Relaxed structures: GeO2

Films of GeO2 with (010) faces were cut to different thicknesses. Each has the bulk's composition, and bare surfaces. The in-plane lattice was held at the bulk's, and all atoms relaxed.

GeO2 (Pna21), relaxed in r2SCAN+rVV10:
{"group": "Pna2_1", "cell": {"a": 5.068, "b": 6.997, "c": 4.977}, "sites": [["Ge", "4a", 0.0768, 0.124, 0.999], ["O", "4a", 0.0318, 0.0843, 0.3428], ["O", "4a", 0.0949, 0.6672, 0.4151]]}

The (010) surface of GeO2 (Pna21), 7.2 Å film, relaxed in HSE06:
12
Lattice="5.1314 0 0 0 5.2277 0 0 0 19.0763" pbc="T T F"
O 0.507 0.618 6.368
Ge 5.071 1.909 7.165
O 3.452 2.523 7.24
O 0.824 2.92 8.285
Ge 2.533 3.039 8.627
O 2.937 4.674 9.054
O 2.937 2.06 10.022
Ge 2.533 0.425 10.449
O 0.824 0.306 10.792
O 3.452 5.137 11.836
Ge 5.071 4.523 11.911
O 0.507 3.232 12.708

The (010) surface of GeO2 (Pna21), 7.2 Å film, relaxed in PBEsol:
12
Lattice="5.0503 0 0 0 5.1612 0 0 0 19.0763" pbc="T T F"
O 0.548 0.521 6.494
O 3.348 2.454 7.222
Ge 4.985 1.827 7.252
O 0.759 2.927 8.364
Ge 2.496 3.049 8.639
O 2.945 4.706 8.995
O 2.945 2.125 10.081
Ge 2.496 0.468 10.437
O 0.759 0.346 10.712
Ge 4.985 4.407 11.825
O 3.348 5.034 11.854
O 0.548 3.101 12.582

The (010) surface of GeO2 (Pna21), 7.2 Å film, relaxed in r2SCAN:
12
Lattice="5.0526 0 0 0 5.1508 0 0 0 19.0763" pbc="T T F"
O 0.529 0.48 6.59
Ge 4.982 1.816 7.29
O 3.366 2.462 7.25
O 0.775 2.919 8.365
Ge 2.497 3.066 8.641
O 2.938 4.71 9.007
O 2.938 2.134 10.069
Ge 2.497 0.49 10.436
O 0.775 0.343 10.711
Ge 4.982 4.392 11.786
O 3.366 5.038 11.826
O 0.529 3.055 12.486

The (010) surface of GeO2 (Pna21), 7.2 Å film, relaxed in r2SCAN+rVV10:
12
Lattice="4.9784 0 0 0 5.0689 0 0 0 19.0763" pbc="T T F"
O 0.537 0.39 6.689
Ge 4.902 1.741 7.349
O 3.298 2.413 7.255
O 0.741 2.873 8.417
Ge 2.465 3.072 8.642
O 2.924 4.717 8.978
O 2.924 2.183 10.098
Ge 2.465 0.538 10.434
O 0.741 0.339 10.659
Ge 4.902 4.276 11.727
O 3.298 4.947 11.821
O 0.537 2.925 12.387

The (010) surface of GeO2 (Pna21), 10.8 Å film, relaxed in HSE06:
18
Lattice="5.1314 0 0 0 5.2277 0 0 0 22.6604" pbc="T T F"
O 0.511 0.495 6.333
Ge 5.089 1.784 7.141
O 3.47 2.397 7.237
O 0.845 2.787 8.263
Ge 2.548 2.912 8.62
O 2.939 4.55 9.047
O 2.936 1.935 10.022
Ge 2.533 0.295 10.434
O 0.831 0.141 10.78
O 3.397 5.086 11.881
Ge 5.099 4.933 12.227
O 0.37 3.293 12.639
O 0.374 0.678 13.613
Ge 5.114 2.316 14.04
O 3.41 2.441 14.397
O 0.904 2.831 15.423
Ge 2.523 3.444 15.519
O 3.077 4.733 16.328

The (010) surface of GeO2 (Pna21), 10.8 Å film, relaxed in PBEsol:
18
Lattice="5.0503 0 0 0 5.1612 0 0 0 22.6604" pbc="T T F"
O 0.549 0.399 6.454
Ge 5.003 1.702 7.231
O 3.364 2.324 7.233
O 0.778 2.785 8.354
Ge 2.509 2.912 8.649
O 2.939 4.574 9.008
O 2.939 1.992 10.098
Ge 2.502 0.33 10.444
O 0.774 0.162 10.732
O 3.3 4.999 11.928
Ge 5.028 4.831 12.216
O 0.414 3.169 12.563
O 0.414 0.587 13.652
Ge 5.034 2.25 14.011
O 3.303 2.376 14.306
O 0.839 2.837 15.428
Ge 2.478 3.46 15.43
O 3.075 4.762 16.207

The (010) surface of GeO2 (Pna21), 10.8 Å film, relaxed in r2SCAN:
18
Lattice="5.0526 0 0 0 5.1508 0 0 0 22.6604" pbc="T T F"
O 0.529 0.333 6.571
Ge 5.001 1.669 7.288
O 3.385 2.315 7.278
O 0.796 2.757 8.37
Ge 2.513 2.913 8.666
O 2.929 4.565 9.032
O 2.933 1.988 10.104
Ge 2.499 0.338 10.453
O 0.784 0.166 10.746
O 3.31 4.985 11.914
Ge 5.026 4.813 12.207
O 0.407 3.163 12.557
O 0.402 0.586 13.629
Ge 5.039 2.238 13.994
O 3.322 2.394 14.29
O 0.858 2.836 15.383
Ge 2.475 3.482 15.372
O 3.055 4.818 16.09

The (010) surface of GeO2 (Pna21), 10.8 Å film, relaxed in r2SCAN+rVV10:
18
Lattice="4.9784 0 0 0 5.0689 0 0 0 22.6604" pbc="T T F"
O 0.534 0.232 6.701
O 3.315 2.258 7.308
Ge 4.921 1.587 7.373
O 0.761 2.704 8.449
Ge 2.48 2.911 8.694
O 2.907 4.568 9.022
O 2.92 2.033 10.16
Ge 2.468 0.381 10.471
O 0.749 0.18 10.728
O 3.238 4.889 11.932
Ge 4.957 4.688 12.19
O 0.431 3.036 12.5
O 0.418 0.501 13.638
Ge 4.969 2.157 13.966
O 3.25 2.365 14.212
Ge 2.432 3.482 15.287
O 0.826 2.811 15.353
O 3.023 4.837 15.96

The (010) surface of GeO2 (Pna21), 14.3 Å film, relaxed in HSE06:
24
Lattice="5.1314 0 0 0 5.2277 0 0 0 26.2445" pbc="T T F"
O 0.516 0.561 6.315
Ge 5.093 1.85 7.125
O 3.474 2.461 7.221
O 0.849 2.852 8.247
Ge 2.552 2.976 8.605
O 2.945 4.615 9.031
O 2.939 1.999 10.006
Ge 2.544 0.358 10.421
O 0.845 0.198 10.777
O 3.412 5.157 11.865
Ge 5.109 4.991 12.221
O 0.37 3.348 12.632
O 0.37 0.734 13.613
Ge 5.109 2.377 14.024
O 3.412 2.543 14.379
O 0.845 2.812 15.468
Ge 2.544 2.972 15.824
O 2.939 4.613 16.238
O 2.945 2.001 17.213
Ge 2.552 0.362 17.64
O 0.849 0.238 17.997
O 3.474 5.075 19.024
Ge 5.093 4.463 19.12
O 0.516 3.175 19.929

The (010) surface of GeO2 (Pna21), 14.3 Å film, relaxed in PBEsol:
24
Lattice="5.0503 0 0 0 5.1612 0 0 0 26.2445" pbc="T T F"
O 0.554 0.473 6.444
Ge 5.007 1.772 7.227
O 3.367 2.391 7.233
O 0.781 2.853 8.354
Ge 2.512 2.978 8.65
O 2.943 4.641 9.009
O 2.94 2.059 10.1
Ge 2.513 0.395 10.448
O 0.787 0.217 10.746
O 3.313 5.072 11.93
Ge 5.036 4.891 12.228
O 0.41 3.226 12.576
O 0.41 0.645 13.668
Ge 5.036 2.31 14.016
O 3.313 2.491 14.314
O 0.787 2.798 15.498
Ge 2.513 2.976 15.797
O 2.94 4.64 16.145
O 2.943 2.06 17.235
Ge 2.512 0.398 17.594
O 0.781 0.272 17.89
Ge 5.007 4.352 19.017
O 3.367 4.972 19.011
O 0.554 3.053 19.8

The (010) surface of GeO2 (Pna21), 14.3 Å film, relaxed in r2SCAN:
24
Lattice="5.0526 0 0 0 5.1508 0 0 0 26.2445" pbc="T T F"
O 0.532 0.413 6.581
Ge 5.004 1.749 7.299
O 3.387 2.392 7.291
O 0.799 2.836 8.383
Ge 2.515 2.99 8.68
O 2.934 4.641 9.045
O 2.934 2.065 10.118
Ge 2.512 0.412 10.47
O 0.799 0.23 10.776
O 3.326 5.069 11.929
Ge 5.036 4.881 12.234
O 0.398 3.225 12.582
O 0.398 0.65 13.662
Ge 5.036 2.306 14.011
O 3.326 2.494 14.316
O 0.799 2.806 15.469
Ge 2.512 2.988 15.775
O 2.934 4.641 16.127
O 2.934 2.066 17.199
Ge 2.515 0.415 17.565
O 0.799 0.26 17.862
Ge 5.004 4.324 18.945
O 3.387 4.967 18.954
O 0.532 2.989 19.664

The (010) surface of GeO2 (Pna21), 14.3 Å film, relaxed in r2SCAN+rVV10:
24
Lattice="4.9784 0 0 0 5.0689 0 0 0 26.2445" pbc="T T F"
O 0.537 0.315 6.74
O 3.317 2.339 7.349
Ge 4.923 1.67 7.414
O 0.763 2.786 8.49
Ge 2.482 2.993 8.736
O 2.912 4.65 9.063
O 2.921 2.115 10.203
Ge 2.48 0.461 10.515
O 0.764 0.249 10.784
O 3.253 4.978 11.976
Ge 4.967 4.759 12.243
O 0.414 3.098 12.544
O 0.414 0.563 13.7
Ge 4.967 2.225 14.001
O 3.253 2.444 14.269
O 0.764 2.783 15.46
Ge 2.48 2.995 15.729
O 2.921 4.65 16.042
O 2.912 2.115 17.181
Ge 2.482 0.459 17.508
O 0.763 0.252 17.754
Ge 4.923 4.205 18.831
O 3.317 4.874 18.895
O 0.537 2.85 19.504
